Relaxed structures: Zn3MoN4

In Zn3MoN4, one N atom in 16 (site 2 of 3) was replaced by C or O. All runs used one cell of 32 atoms, in which the atoms and the lattice relaxed.

Zn3MoN4 (Pmn21), relaxed in vdW-DF2 (VASP):
{"group": "Pmn2_1", "cell": {"a": 6.695, "b": 5.793, "c": 5.48}, "sites": [["Mo", "2a", 0, 0.6704, 0.7704], ["N", "2a", 0, 0.3609, 0.8858], ["N", "2a", 0, 0.6719, 0.4261], ["N", "4b", 0.2344, 0.8252, 0.8858], ["Zn", "2a", 0, 0.3336, 0.2696], ["Zn", "4b", 0.2488, 0.1676, 0.7686]]}

C substituting for N (site 2 of 3) in Zn3MoN4 (Pmn21), 1 in 16, spin-polarized, relaxed in r2SCAN (VASP):
32
Lattice="0 5.66 5.3249 0 -5.667 5.3323 6.4741 0.0035 -5.3286" pbc="T T T"
N 4.767 0.98 -2.041
Zn 4.855 -0.95 -1.431
N 3.188 1.854 0.421
N 1.543 -1.001 0.6
N 4.921 -0.961 0.606
N 4.931 4.663 0.596
Zn 3.245 -1.907 1.238
Zn 4.846 0.963 1.21
Zn 3.229 3.757 1.235
Zn 4.887 -4.761 1.266
Zn 1.587 0.903 1.262
N 0 -1.855 3.055
N 1.712 -4.688 3.243
N 4.762 0.975 3.24
N 3.228 -2.035 3.275
N 1.707 0.976 3.287
N 3.246 3.629 3.271
Zn 0 -3.765 3.894
Mo 3.223 -3.8 3.889
Zn 1.62 -0.954 3.897
Zn 4.844 -0.945 3.895
Zn 0 1.919 3.87
Mo 3.251 1.863 3.885
Zn 1.63 4.719 3.891
N 3.287 1.851 5.75
C 0 -3.627 5.907
N 1.553 -0.965 5.934
N 0 2.01 5.922
Zn 1.628 0.96 6.538
Mo 0 3.778 6.533
Mo 0 -1.803 6.569
N 0 -1.85 8.439

C substituting for N (site 2 of 3) in Zn3MoN4 (Pmn21), 1 in 16, spin-polarized, relaxed in PBEsol (VASP):
32
Lattice="0 5.6262 5.3104 0 -5.6355 5.3202 6.4444 0.0046 -5.3153" pbc="T T T"
N 4.75 0.969 -2.043
Zn 4.833 -0.949 -1.421
N 3.181 1.844 0.418
N 1.539 -0.989 0.596
N 4.891 -0.956 0.599
N 4.905 4.641 0.591
Zn 3.231 -1.896 1.239
Zn 4.826 0.954 1.211
Zn 3.214 3.735 1.234
Zn 4.869 -4.719 1.259
Zn 1.575 0.912 1.254
N 0 -1.846 3.049
N 1.697 -4.664 3.236
N 4.747 0.967 3.231
N 3.215 -2.017 3.262
N 1.695 0.964 3.272
N 3.229 3.613 3.257
Mo 3.211 -3.781 3.876
Zn 0 -3.74 3.898
Zn 1.612 -0.953 3.895
Zn 4.823 -0.94 3.89
Zn 0 1.905 3.862
Mo 3.233 1.85 3.872
Zn 1.621 4.691 3.885
N 3.263 1.84 5.733
C 0 -3.613 5.901
N 1.553 -0.96 5.914
N 0 1.99 5.901
Zn 1.619 0.95 6.527
Mo 0 3.756 6.514
Mo 0 -1.801 6.553
N 0 -1.846 8.423

C substituting for N (site 2 of 3) in Zn3MoN4 (Pmn21), 1 in 16, spin-polarized, relaxed in vdW-DF2 (VASP):
32
Lattice="0 5.8186 5.4982 0 -5.8272 5.5074 6.6743 0.0043 -5.5028" pbc="T T T"
N 4.9 1.017 -2.11
Zn 5.003 -0.976 -1.478
N 3.299 1.903 0.405
N 1.571 -1.035 0.625
N 5.091 -1.002 0.627
N 5.103 4.788 0.62
Zn 5.038 -4.883 1.303
Zn 3.344 -1.96 1.281
Zn 1.637 0.94 1.298
Zn 4.997 0.987 1.259
Zn 3.33 3.863 1.277
N 0 -1.9 3.133
N 1.785 -4.813 3.359
N 3.329 -2.112 3.384
N 1.774 1.013 3.393
N 4.889 1.01 3.354
N 3.345 3.711 3.38
Zn 0 -3.868 4.043
Mo 3.327 -3.91 4.014
Zn 1.672 -0.98 4.025
Zn 4.999 -0.977 4.026
Mo 3.347 1.913 4.01
Zn 0 1.971 4.009
Zn 1.675 4.846 4.022
N 3.375 1.898 5.908
C 0 -3.71 6.108
N 1.583 -1.006 6.13
N 0 2.085 6.126
Mo 0 -1.86 6.783
Zn 1.677 0.982 6.762
Mo 0 3.887 6.753
N 0 -1.904 8.69

C substituting for N (site 2 of 3) in Zn3MoN4 (Pmn21), 1 in 16, spin-polarized, relaxed in vdW-DF-cx (SIESTA):
32
Lattice="0 5.6538 5.3335 0 -5.6688 5.3495 6.4792 0.0075 -5.3415" pbc="T T T"
N 4.777 0.975 -2.054
Zn 4.86 -0.951 -1.424
N 3.198 1.857 0.422
N 1.55 -0.998 0.599
N 4.916 -0.961 0.602
N 4.929 4.664 0.591
Zn 4.851 0.959 1.214
Zn 3.23 3.754 1.243
Zn 4.889 -4.753 1.27
Zn 3.25 -1.907 1.251
Zn 1.59 0.908 1.262
N 0 -1.856 3.068
N 4.773 0.971 3.244
N 1.706 -4.69 3.252
N 3.234 -2.024 3.281
N 1.702 0.968 3.287
N 3.245 3.637 3.273
Zn 0 -3.761 3.903
Mo 3.229 -3.8 3.898
Zn 1.619 -0.959 3.918
Zn 4.855 -0.946 3.909
Zn 0 1.913 3.882
Mo 3.25 1.862 3.89
Zn 1.624 4.716 3.901
N 3.282 1.849 5.764
C 0 -3.636 5.926
N 1.563 -0.969 5.944
N 0 1.993 5.927
Mo 0 3.77 6.544
Mo 0 -1.818 6.586
Zn 1.628 0.952 6.556
N 0 -1.866 8.467

O substituting for N (site 2 of 3) in Zn3MoN4 (Pmn21), 1 in 16, spin-polarized, relaxed in r2SCAN (VASP):
32
Lattice="0 5.6562 5.3179 0 -5.6248 5.2846 6.5185 -0.0157 -5.3013" pbc="T T T"
N 4.814 0.995 -2.052
Zn 4.891 -0.928 -1.41
N 3.25 1.858 0.432
N 1.537 -0.984 0.602
N 4.944 -0.988 0.623
N 4.982 4.657 0.619
Zn 4.838 -4.741 1.224
Zn 3.252 -1.884 1.228
Zn 1.68 0.899 1.241
Zn 4.897 0.943 1.208
Zn 3.267 3.757 1.245
N 0 -1.846 3.092
N 1.731 -4.645 3.23
N 1.704 1.01 3.25
N 4.787 0.996 3.246
N 3.244 -1.991 3.269
N 3.274 3.649 3.286
Zn 0 -3.777 3.747
Mo 3.26 -3.757 3.856
Zn 1.628 -0.912 3.891
Zn 4.889 -0.931 3.864
Zn 0 1.944 3.854
Mo 3.258 1.884 3.872
Zn 1.629 4.71 3.881
N 3.269 1.874 5.734
O 0 -3.68 5.822
N 1.574 -0.972 5.924
N 0 2.039 5.912
Mo 0 -1.833 6.493
Zn 1.622 0.958 6.509
Mo 0 3.794 6.543
N 0 -1.794 8.382

O substituting for N (site 2 of 3) in Zn3MoN4 (Pmn21), 1 in 16, spin-polarized, relaxed in PBEsol (VASP):
32
Lattice="0 5.635 5.3148 0 -5.6015 5.2792 6.4777 -0.0168 -5.297" pbc="T T T"
N 4.788 0.984 -2.048
Zn 4.859 -0.932 -1.423
N 3.226 1.867 0.44
N 1.538 -0.976 0.594
N 4.949 -0.966 0.608
N 4.939 4.642 0.612
Zn 4.784 -4.733 1.236
Zn 3.24 -1.872 1.226
Zn 4.862 0.958 1.22
Zn 3.238 3.746 1.244
Zn 1.694 0.886 1.253
N 0 -1.843 3.09
N 1.709 -4.639 3.229
N 1.69 1.001 3.249
N 4.769 0.98 3.247
N 3.228 -1.976 3.25
N 3.25 3.642 3.268
Zn 0 -3.759 3.736
Mo 3.238 -3.741 3.854
Zn 1.619 -0.915 3.874
Zn 4.847 -0.932 3.87
Zn 0 1.901 3.869
Mo 3.239 1.877 3.872
Zn 1.631 4.686 3.888
N 3.251 1.884 5.737
O 0 -3.648 5.851
N 1.529 -0.949 5.905
N 0 2.027 5.892
Mo 0 -1.834 6.496
Zn 1.616 0.975 6.517
Mo 0 3.781 6.536
N 0 -1.799 8.344

O substituting for N (site 2 of 3) in Zn3MoN4 (Pmn21), 1 in 16, spin-polarized, relaxed in vdW-DF2 (VASP):
32
Lattice="0 5.8245 5.5013 0 -5.8009 5.4762 6.6982 -0.0118 -5.4887" pbc="T T T"
N 4.925 1.026 -2.118
Zn 5.025 -0.968 -1.476
N 3.336 1.922 0.427
N 1.573 -1.018 0.626
N 5.139 -1.008 0.634
N 5.125 4.795 0.638
Zn 4.942 -4.899 1.286
Zn 3.353 -1.945 1.273
Zn 1.756 0.913 1.298
Zn 5.027 0.991 1.263
Zn 3.345 3.867 1.286
N 0 -1.908 3.165
N 1.781 -4.787 3.358
N 3.341 -2.079 3.378
N 1.773 1.038 3.371
N 4.917 1.026 3.371
N 3.357 3.734 3.391
Zn 0 -3.886 3.883
Mo 3.346 -3.876 4.001
Zn 1.673 -0.956 4.013
Zn 5.011 -0.962 4.015
Mo 3.352 1.936 4.013
Zn 0 1.95 4.006
Zn 1.687 4.851 4.027
N 3.362 1.933 5.915
O 0 -3.745 6.087
N 1.559 -0.996 6.123
N 0 2.118 6.111
Mo 0 -1.888 6.744
Zn 1.671 1.003 6.752
Mo 0 3.909 6.762
N 0 -1.864 8.623

O substituting for N (site 2 of 3) in Zn3MoN4 (Pmn21), 1 in 16, spin-polarized, relaxed in vdW-DF-cx (SIESTA):
32
Lattice="0 5.6624 5.3388 0 -5.6232 5.2972 6.5136 -0.0196 -5.318" pbc="T T T"
N 4.815 0.989 -2.058
Zn 4.889 -0.934 -1.43
N 3.244 1.88 0.445
N 1.546 -0.977 0.594
N 4.973 -0.968 0.607
N 4.967 4.666 0.615
Zn 4.812 -4.749 1.234
Zn 3.257 -1.872 1.226
Zn 4.887 0.963 1.226
Zn 3.256 3.771 1.247
Zn 1.701 0.894 1.255
N 0 -1.857 3.107
N 1.717 -4.659 3.24
N 3.243 -1.977 3.258
N 1.699 1.009 3.26
N 4.796 0.983 3.261
N 3.271 3.666 3.279
Zn 0 -3.788 3.765
Mo 3.255 -3.753 3.866
Zn 1.625 -0.915 3.888
Zn 4.875 -0.939 3.882
Zn 0 1.907 3.887
Mo 3.259 1.89 3.887
Zn 1.638 4.704 3.903
N 3.269 1.899 5.763
O 0 -3.673 5.877
N 1.54 -0.949 5.925
N 0 2.035 5.919
Mo 0 -1.842 6.519
Zn 1.627 0.983 6.544
Mo 0 3.8 6.566
N 0 -1.806 8.38
